Orthorhombic Mn2RhB2 from first principles

Mn2RhB2 was built from Mn2CoB2 (Cmmm) by replacing Co by Rh.

How was it computed?
We optimised the atoms and lattice with plane-wave r2SCAN in our DFT code, keeping the symmetry. For comparison we relaxed it with PBEsol (our DFT code) and the machine-learned potential PET-OMat-S.

Computing times, on virtual CPUs of a shared AMD EPYC server
Method | k-points | One run
r2SCAN (our DFT code) | 13×13×13 | 3 min on 1 CPU
PBEsol (our DFT code) | 13×13×13 | 66 s on 1 CPU
MGGAC (VASP) | 13×13×13 | not given
r2SCAN+rVV10 (our DFT code) | 13×13×13 | 91 s on 1 CPU
PET-OMat-S | n/a | under 1 s on 1 CPU
PBEsol+DMFT (w2dynamics) | 14×14×14 | not given
One run is the wall time to compute the 5-atom cell from scratch, at fixed geometry with those k-points, plus any analysis of its bands, orbitals and charges, which differs between methods. DMFT's k-points and times are for primitive cells, which can have fewer atoms, and one run covers its bands and all the iterations of its loop.

r2SCAN tends to overstate a metal's moments. The formation energy's elemental references include antiferromagnetic fcc Mn. Bulk Mn2RhB2 was computed with parallel spins. At its relaxed geometry under PBEsol, the lower of two antiparallel starts ends about 25 meV per magnetic atom higher, and no other order was tried. That test may not hold for r2SCAN, which finds much larger moments.

Where are the atoms?
The crystal is orthorhombic (Cmmm). Its primitive cell in POSCAR format:
Mn2RhB2
1.0
1.4878 -5.4719 0
1.4878 5.4719 0
0 0 3.0746
B Mn Rh
2 2 1
Direct
0.7059 0.2941 0.5
0.2941 0.7059 0.5
0.8555 0.1445 0
0.1445 0.8555 0
0.5 0.5 0.5

What does the calculation predict?
Property | Method and value
Formation energy (eV/atom) | r2SCAN gives −0.425, PBEsol gives −0.383, PET-OMat-S gives −0.367
Spin moment per atom (μB) | r2SCAN gives 1.33, PBEsol gives 0.76
Volume per atom (Å³) | r2SCAN gives 10.01, PBEsol gives 9.30, PET-OMat-S gives 9.77
Bulk modulus (GPa) | PBEsol gives 261, PET-OMat-S gives 185

It has no band gap in r2SCAN, and the states at the Fermi level are mainly Mn d and Rh d. Dynamical mean-field theory (PBEsol+DMFT in w2dynamics; U = 6 eV and J = 0.76 eV on Mn d; U = 4.5 eV and J = 0.67 eV on Rh d) describes the paramagnet at 600 K. Such results depend on U and J. The paramagnet is a bad metal, in which d electrons of Mn scatter too strongly to form quasiparticles, so it has no mass enhancement. It has unscreened d moments of up to 2.4 μB.

What is known of its stability?
At 0 K, r2SCAN finds no imaginary vibration at the zone centre.